Relaxed structures: WSi2

One point defect at a time was put into WSi2: Si vacancy; W vacancy. The perfect cell has 27 atoms. Its lattice was held, and the atoms relaxed.

A neutral Si vacancy in WSi2 (P6222), 27-atom cell, relaxed in PBE (GPAW):
{"group": "C2", "cell": {"a": 13.855, "b": 7.999, "c": 8.097, "beta": 124.78}, "sites": [["Si", "2b", 0, 0.353, 0.5], ["Si", "4c", 0.0265, 0.5863, 0.8078], ["Si", "4c", 0.0266, 0.9142, 0.8292], ["Si", "4c", 0.1348, 0.0794, 0.1647], ["Si", "4c", 0.1388, 0.4226, 0.1604], ["Si", "4c", 0.1586, 0.8265, 0.5017], ["Si", "4c", 0.167, 0.161, 0.4995], ["Si", "4c", 0.1892, 0.4237, 0.8277], ["Si", "4c", 0.1976, 0.0805, 0.832], ["W", "2b", 0, 0.0089, 0.5], ["W", "4c", 0.0279, 0.249, 0.834], ["W", "4c", 0.1378, 0.7495, 0.1657], ["W", "4c", 0.1719, 0.4931, 0.4999], ["W", "4c", 0.1987, 0.7515, 0.8444]]}

A neutral W vacancy in WSi2 (P6222), 27-atom cell, relaxed in PBE (GPAW):
{"group": "C2", "cell": {"a": 13.855, "b": 7.999, "c": 8.097, "beta": 124.78}, "sites": [["Si", "2a", 0, 0.2247, 0], ["Si", "2a", 0, 0.5541, 0], ["Si", "4c", 0.0264, 0.8085, 0.318], ["Si", "4c", 0.0309, 0.4703, 0.334], ["Si", "4c", 0.1353, 0.9671, 0.6633], ["Si", "4c", 0.1404, 0.3076, 0.6644], ["Si", "4c", 0.1649, 0.0482, 0.9964], ["Si", "4c", 0.1675, 0.7294, 0.0041], ["Si", "4c", 0.1857, 0.9698, 0.3179], ["Si", "4c", 0.1935, 0.3093, 0.3348], ["W", "4c", 0.0302, 0.1386, 0.3327], ["W", "4c", 0.1368, 0.6399, 0.6608], ["W", "4c", 0.1671, 0.3893, 0.9979], ["W", "4c", 0.1928, 0.6381, 0.3345]]}
